Gd2CuAl12 (P4/nbm)

The starting structure is that of Nd2PdGa12 (P4/nbm), with Nd replaced by Gd, Pd replaced by Cu, and Ga replaced by Al.

VASP relaxed the atoms and the lattice in PBE+U, with PBE PAW potentials (Al, Cu, Gd), a 520 eV cutoff, Gaussian smearing of 0.1 eV, U = 6 eV on Gd f and 5×5×2 k-points along the computed cell's own vectors. The spins are collinear and spin–orbit coupling is left out, so no moment has an orbital part. An atom's moment is the part within a sphere round it, so the atoms' moments needn't add up to the cell's. In a test, a search of spin orders like the one below ended with antiparallel spins for three in four known antiferromagnets, and with parallel ones for seven in eight ferromagnets.

Computing times, on virtual CPUs of a shared Intel Xeon server
Method | k-points | Work | Runs | Total CPU time
PBE+U (VASP) | 5×5×2 | 1 cell of 30 atoms, relaxed | 7 | 16 h
A total includes any relaxation, mostly from another method's geometry, and further runs for band edges, spin states, other properties or references, whose cells and meshes can differ.

The PBE+U formation energy is against the pure elements, each relaxed by the same method, and has no fitted corrections. In a test on known compounds, such values lay typically 0.05 eV per atom from measured enthalpies, and over 0.18 in one case of ten. It doesn't show whether the crystal is stable against other compounds.

The crystal is tetragonal (P4/nbm). Its 30-atom cell in JSON:
{"lattice_angstrom": [[6.0276, 0.0, 0.0], [0.0, 6.0276, 0.0], [0.0, 0.0, 15.9291]], "species": ["Al", "Al", "Al", "Al", "Al", "Al", "Al", "Al", "Al", "Al", "Al", "Al", "Al", "Al", "Al", "Al", "Al", "Al", "Al", "Al", "Al", "Al", "Al", "Al", "Cu", "Cu", "Gd", "Gd", "Gd", "Gd"], "fractional": [[0.0, 0.0, 0.1836], [0.5, 0.5, 0.1836], [0.5, 0.5, 0.8164], [0.0, 0.0, 0.8164], [0.0, 0.0, 0.341], [0.5, 0.5, 0.341], [0.5, 0.5, 0.659], [0.0, 0.0, 0.659], [0.2503, 0.7503, 0.9144], [0.7503, 0.7497, 0.9144], [0.2497, 0.2503, 0.9144], [0.7497, 0.2497, 0.9144], [0.2497, 0.7497, 0.0856], [0.7497, 0.7503, 0.0856], [0.2503, 0.2497, 0.0856], [0.7503, 0.2503, 0.0856], [0.3341, 0.8341, 0.4306], [0.8341, 0.6659, 0.4306], [0.1659, 0.3341, 0.4306], [0.6659, 0.1659, 0.4306], [0.1659, 0.6659, 0.5694], [0.6659, 0.8341, 0.5694], [0.3341, 0.1659, 0.5694], [0.8341, 0.3341, 0.5694], [0.5, 0.0, 0.0], [0.0, 0.5, 0.0], [0.5, 0.0, 0.2479], [0.0, 0.5, 0.2479], [0.0, 0.5, 0.7521], [0.5, 0.0, 0.7521]]}

Spin moments in μB, in the same order of atoms:
PBE+U: 0.00 0.00 0.00 0.00 0.00 0.00 0.00 0.00 0.00 0.00 0.00 0.00 0.00 0.00 0.00 0.00 0.00 0.00 0.00 0.00 0.00 0.00 0.00 0.00 0.00 0.00 6.94 −6.94 6.94 −6.94

Property | Method and value
Net spin moment of the 30-atom cell | PBE+U gives 0.00 μB
Formation energy | PBE+U gives −0.207 eV/atom
Volume | PBE+U gives 19.29 Å³ per atom

In PBE+U the state given has antiparallel spins that cancel, and no gap or one of under 0.1 eV. Its spins started with sizes of 7 μB on Gd. The crystal was first relaxed from a start with parallel spins, and two other patterns of signs were then tried at that geometry. The lower lay 3 meV per atom of Gd below the first state, so it was relaxed in its turn and is the one given. The first had parallel spins, with a net moment of 28.35 μB for this cell. So small a difference leaves the true order open. The relaxation kept the symmetry of the atoms and their starting spins. Any distortions of under 0.02 Å were then averaged out.